Relaxed structures: GeSi7

In GeSi7, one Si atom in 28 (site 7 of 7) was replaced by P or Ga. All runs used one cell of 32 atoms, in which the atoms and the lattice relaxed.

P substituting for Si (site 7 of 7) in GeSi7 (Pm), 1 in 28, relaxed in PBE:
32
Lattice="-6.375 0 -6.7173 6.3689 0 -6.7115 6.372 -7.7468 0.0029" pbc="T T T"
Si 3.54 -3.882 -12.299
Ge -0.395 -0.022 -12.308
Si 2.774 -5.81 -11.176
Si 2.786 -1.945 -11.171
P 6.786 -5.81 -11.142
Si 0.421 -1.958 -11.135
Si 3.609 -5.81 -8.968
Si 5.994 -5.81 -8.962
Si -0.402 -1.949 -8.939
Si 3.595 -1.933 -8.949
Si 2.798 -7.743 -7.856
Si 0.421 -3.897 -7.879
Si 2.798 -3.877 -7.856
Si 6.791 -3.866 -7.877
Si 0.419 -0.008 -7.88
Si 2.795 -0.005 -7.833
Ge 5.944 -7.737 -5.604
Si 9.915 -7.738 -5.582
Ge -0.392 -3.852 -5.594
Si 3.507 -3.87 -5.598
Ge 5.944 -3.883 -5.604
Si -2.865 -0.004 -5.601
Si 2.763 -5.81 -4.456
Si 2.789 -1.929 -4.457
Si 6.78 -5.81 -4.444
Si 0.424 -1.915 -4.421
Si 5.953 -5.81 -2.254
Si 3.57 -5.81 -2.23
Si -0.399 -1.924 -2.225
Si 3.598 -1.94 -2.234
Si 6.796 -7.724 -1.162
Si 2.798 -3.868 -1.119

Ga substituting for Si (site 7 of 7) in GeSi7 (Pm), 1 in 28, relaxed in PBE:
32
Lattice="-6.4379 0 -6.7327 6.4294 0 -6.7246 6.4336 -7.7136 0.004" pbc="T T T"
Ge 5.977 -7.711 -12.371
Si 3.563 -3.843 -12.355
Si 2.806 -5.785 -11.197
Si 0.419 -1.894 -11.18
Si 2.793 -1.915 -11.2
Ga 6.887 -5.785 -11.141
Si 3.613 -5.785 -8.952
Si -0.42 -1.91 -8.985
Si 3.626 -1.931 -8.973
Si 5.983 -5.785 -8.927
Si 6.848 -7.705 -7.865
Si 9.231 -7.707 -7.865
Si 6.848 -3.866 -7.865
Si 0.415 -3.834 -7.884
Si 2.796 -3.851 -7.843
Si -3.637 -0.006 -7.847
Si 3.611 -7.709 -5.609
Ge -0.453 -3.86 -5.646
Si 3.611 -3.861 -5.609
Ge 6.032 -3.838 -5.604
Ge -0.401 -0.019 -5.608
Si 3.567 -0.014 -5.626
Si 2.852 -5.785 -4.466
Si 0.423 -1.963 -4.452
Si 2.797 -1.942 -4.471
Si 6.868 -5.785 -4.439
Si -0.415 -1.946 -2.256
Si 3.667 -5.785 -2.248
Si 6.046 -5.785 -2.23
Si 3.63 -1.926 -2.244
Si 0.419 -0.023 -1.155
Si 2.802 -3.864 -1.14
